Relaxed structures: In3As2Sb

One point defect at a time was put into In3As2Sb: Sb-on-As antisite; In vacancy (next to 6 As); As-on-In antisite (next to 6 As). The perfect cell has 24 atoms. Its lattice was held, and the atoms relaxed.

A neutral Sb-on-As antisite in In3As2Sb (P-3m1), 24-atom cell, relaxed in PBEsol:
24
Lattice="4.0286 -6.9777 0 4.0286 6.9777 0 0 0 10.3259" pbc="T T T"
In 6.04 -3.416 0.05
In 4.088 -0.039 0.062
In 7.993 -0.041 0.058
As 4.022 -4.649 1.666
As 2.012 -1.171 1.675
As 6.041 -1.168 1.675
As 4.03 2.331 1.668
In 4.024 -2.333 3.212
In 2.01 1.165 3.215
In 6.04 1.166 3.204
In 4.03 4.647 3.216
Sb 6.042 3.482 5.122
Sb 6.039 -3.474 5.16
Sb 4.044 -0.009 5.15
Sb 8.036 -0.007 5.153
In 3.938 -4.604 7.044
In 2.011 -1.264 7.03
In 4.115 2.372 7.04
In 6.039 -1.161 7.139
Sb 2.013 1.157 8.645
As 4.018 -2.327 8.667
As 6.04 1.166 8.673
As 4.032 4.649 8.664
In 6.039 3.492 10.324

A neutral In vacancy (next to 6 As) in In3As2Sb (P-3m1), 24-atom cell, relaxed in PBEsol:
23
Lattice="4.0286 -6.9777 0 4.0286 6.9777 0 0 0 10.3259" pbc="T T T"
In 5.933 -3.65 0.016
In 2.08 -3.536 0.162
As 5.926 -1.163 1.535
As 2.087 -1.093 1.7
As 3.979 2.271 1.663
As 4.059 -4.608 1.912
In 3.972 4.729 2.939
In 6 1.066 3.149
In 4.052 -2.226 3.163
In 2.056 1.143 3.362
Sb 5.923 3.531 5.048
Sb 6.134 -3.303 5.179
Sb 7.955 -0.149 5.179
Sb 4.1 -0.068 5.309
In 3.966 -4.611 6.995
In 1.927 -1.234 7.208
In 4.078 2.41 7.194
In 6.113 -1.16 7.418
As 2.013 1.225 8.445
As 3.981 -2.382 8.694
As 6.043 1.275 8.657
As 4.063 4.565 8.822
In 3.93 0.047 10.195

A neutral As-on-In antisite (next to 6 As) in In3As2Sb (P-3m1), 24-atom cell, relaxed in PBEsol:
{"group": "P-3m1", "cell": {"a": 8.057, "c": 10.326}, "sites": [["As", "1a", 0, 0, 0], ["As", "2d", "1/3", "2/3", 0.1617], ["As", "6i", 0.1615, 0.323, 0.8468], ["In", "2d", "1/3", "2/3", 0.693], ["In", "3e", 0, 0.5, 0], ["In", "6i", 0.1665, 0.3329, 0.3095], ["Sb", "1b", 0, 0, 0.5], ["Sb", "3f", 0, 0.5, 0.5]]}
